Orthorhombic ZrWO5 from first principles

This crystal was built from TiWO5 (Pm; itself made from Ta2O5 by substitution) by replacing Ti by Zr.

The geometry is from PBE (420 eV cutoff) under symmetry constraints. Values from the machine-learned potential SevenNet-0 and r2SCAN follow a separate relaxation.

Computing times, on virtual CPUs of a shared Intel Xeon (Granite Rapids) server
Method | k-points | One run
PBE | 9×9×9 | 2.3 min on 1 CPU
r2SCAN | 9×9×9 | 2.6 min on 1 CPU
SevenNet-0 | n/a | under 1 s on 1 CPU
One run is the wall time to compute the 7-atom cell from scratch, at fixed geometry with those k-points, plus any analysis of its bands, orbitals and charges, which differs between methods.

A machine-learned potential finds that this structure, once disturbed, distorts and gains at least 9 meV per atom. Spin-orbit coupling is left out of the properties listed below, though the crystal holds W.

data_ZrWO5
_symmetry_space_group_name_H-M 'Amm2'
_symmetry_Int_Tables_number 38
_cell_length_a 3.86
_cell_length_b 3.863
_cell_length_c 13.679
_cell_angle_alpha 90
_cell_angle_beta 90
_cell_angle_gamma 90
loop_
_atom_site_label
_atom_site_fract_x
_atom_site_fract_y
_atom_site_fract_z
O1 0.5 0 0.8792
O2 0.5 0 0.1502
O3 0 0 0.2945
O4 0 0 0.6683
O5 0 0 0.014
Zr1 0 0 0.8505
W1 0 0 0.1432

Zr has 6 O at 1.97 to 2.49 Å; W has 6 O at 1.77 to 2.07 Å.

At 0 K, SevenNet-0 finds it unstable, with imaginary vibration at the zone centre (down to 96i cm⁻¹).

Band gap (eV): PBE gives 0.15, r2SCAN gives 0.45
Formation energy (eV/atom): PBE gives −2.584, r2SCAN gives −2.777
Volume per atom (Å³): PBE gives 14.57, SevenNet-0 gives 14.94, r2SCAN gives 14.27
Harmonic-mean hole mass (m_e): r2SCAN gives 2.64